Relaxed structures: Hf3PtS8

In Hf3PtS8, every Hf atom was replaced by Ti or Zr. Each began in the structure of Hf3PtS8, and the atoms and the lattice relaxed within its symmetry.

Hf3PtS8 (P-3m1), relaxed in HSE06+D3 (VASP):
{"group": "P-3m1", "cell": {"a": 3.589, "c": 23.317}, "sites": [["Hf", "1b", 0, 0, 0.5], ["Hf", "2c", 0, 0, 0.2407], ["Pt", "1a", 0, 0, 0], ["S", "2d", "1/3", "2/3", 0.0506], ["S", "2d", "1/3", "2/3", 0.3027], ["S", "2d", "1/3", "2/3", 0.562], ["S", "2d", "1/3", "2/3", 0.8213]]}

Zr3PtS8 (P-3m1), relaxed in r2SCAN+D3(BJ) (VASP):
{"group": "P-3m1", "cell": {"a": 3.632, "c": 22.66}, "sites": [["Pt", "1a", 0, 0, 0], ["S", "2d", "1/3", "2/3", 0.0521], ["S", "2d", "1/3", "2/3", 0.3056], ["S", "2d", "1/3", "2/3", 0.5644], ["S", "2d", "1/3", "2/3", 0.8232], ["Zr", "1b", 0, 0, 0.5], ["Zr", "2c", 0, 0, 0.2413]]}

Ti3PtS8 (P-3m1), held on the lattice of Hf3PtS8, relaxed in HSE06+D3 (VASP):
{"group": "P-3m1", "cell": {"a": 3.589, "c": 23.33}, "sites": [["Pt", "1a", 0, 0, 0], ["S", "2d", "1/3", "2/3", 0.0507], ["S", "2d", "1/3", "2/3", 0.3001], ["S", "2d", "1/3", "2/3", 0.5567], ["S", "2d", "1/3", "2/3", 0.8133], ["Ti", "1b", 0, 0, 0.5], ["Ti", "2c", 0, 0, 0.2434]]}
